Tetragonal LuHf2NbO8 from first principles

This crystal was built from AlHf2NbO8 (I-4m2; itself made from ZrSiO4 by substitution) by replacing Al by Lu.

VASP relaxed the cell in HSE06, with PBE PAW potentials (O, Nb_sv, Lu, Hf_pv), a 520 eV cutoff, Gaussian smearing of 0.02 eV, 25% exact exchange screened at 0.2 1/Å, and energies, forces and stresses corrected to twice the k-points along each axis by r2SCAN's change. A copy was also relaxed with r2SCAN (VASP).

Computing times, on virtual CPUs of a shared AMD EPYC server
Method | k-points | One run
HSE06 (VASP) | 3×3×3 | 12 min on 16 CPUs
r2SCAN (VASP) | 6×6×6 | 6.6 min on 2 CPUs
mBJ (VASP) | 6×6×6 | 18 min on 2 CPUs
LMBJ (VASP) | 6×6×6 | 23 min on 2 CPUs
RS-DDH (VASP) | 3×3×3 | 8.5 min on 16 CPUs
One run is the wall time to compute the 12-atom cell from scratch, at fixed geometry with those k-points, plus any analysis of its bands, orbitals and charges, which differs between methods. One run of RS-DDH (VASP) leaves out the run for its permittivity. Semilocal runs correct the energies, forces and stresses of HSE06 (VASP) for a coarse k-mesh, and a single run's time leaves them out.

A machine-learned potential finds that this structure, once disturbed, distorts and gains at least 200 meV per atom. The HSE06 k-mesh is coarse, which can put its gap about 0.05 eV off.

The crystal is tetragonal (I-4m2). Its primitive cell in POSCAR format:
LuHf2NbO8
1.0
3.4183 -3.4183 3.4087
-3.4183 3.4183 3.4087
-3.4183 -3.4183 -3.4087
O Lu Nb Hf
8 1 1 2
Direct
0.0736 0.2754 0.7982
0.0709 0.7685 0.6976
0.0709 0.3732 0.3024
0.4772 0.2754 0.2018
0.7246 0.5228 0.7982
0.6268 0.9291 0.6976
0.2315 0.9291 0.3024
0.7246 0.9264 0.2018
0.5 0.5 0
0.25 0.75 0.5
0 0 0
0.75 0.25 0.5

Band gap (eV): HSE06 gives 4.23, r2SCAN gives 2.93
Formation energy (eV/atom): HSE06 gives −3.156, r2SCAN gives −3.311
Volume per atom (Å³): HSE06 gives 13.28, r2SCAN gives 13.29
Harmonic-mean electron mass (m_e): HSE06 gives 1.088, r2SCAN gives 1.137

In HSE06 the gap is direct; the valence edge is mainly O p; the conduction edge is mainly Nb d and Hf d. In VASP, PBEsol gives a harmonic-mean electron mass of 0.937 m_e (while in GPAW it gives 1.111 m_e). LMBJ in the program VASP disagrees on the harmonic-mean electron mass, giving 1.504 m_e. mBJ in the program VASP disagrees on the harmonic-mean electron mass, giving 1.422 m_e.

At 0 K, the machine-learned potential MACE-MPA-0+D3(BJ) finds it unstable, with imaginary vibration at the zone centre (down to 117i cm⁻¹).